Relaxed structures: CaSi2

In CaSi2, every Si atom was replaced by Ga or Ge. Each began in the structure of CaSi2, and the atoms and the lattice relaxed within its symmetry.

CaGa2 (R-3m), relaxed in PBEsol (GPAW):
{"group": "R-3m", "cell": {"a": 4.262, "c": 27.662}, "sites": [["Ca", "6c", 0, 0, 0.0738], ["Ga", "6c", 0, 0, 0.1822], ["Ga", "6c", 0, 0, 0.3276]]}

CaGe2 (R-3m), relaxed in PBEsol (GPAW):
{"group": "R-3m", "cell": {"a": 3.992, "c": 30.056}, "sites": [["Ca", "6c", 0, 0, 0.0806], ["Ge", "6c", 0, 0, 0.1851], ["Ge", "6c", 0, 0, 0.3504]]}

CaGe2 (R-3m), held on the lattice of CaSi2, relaxed in PBEsol (GPAW):
{"group": "R-3m", "cell": {"a": 3.856, "c": 29.912}, "sites": [["Ca", "6c", 0, 0, 0.0809], ["Ge", "6c", 0, 0, 0.1854], ["Ge", "6c", 0, 0, 0.3508]]}
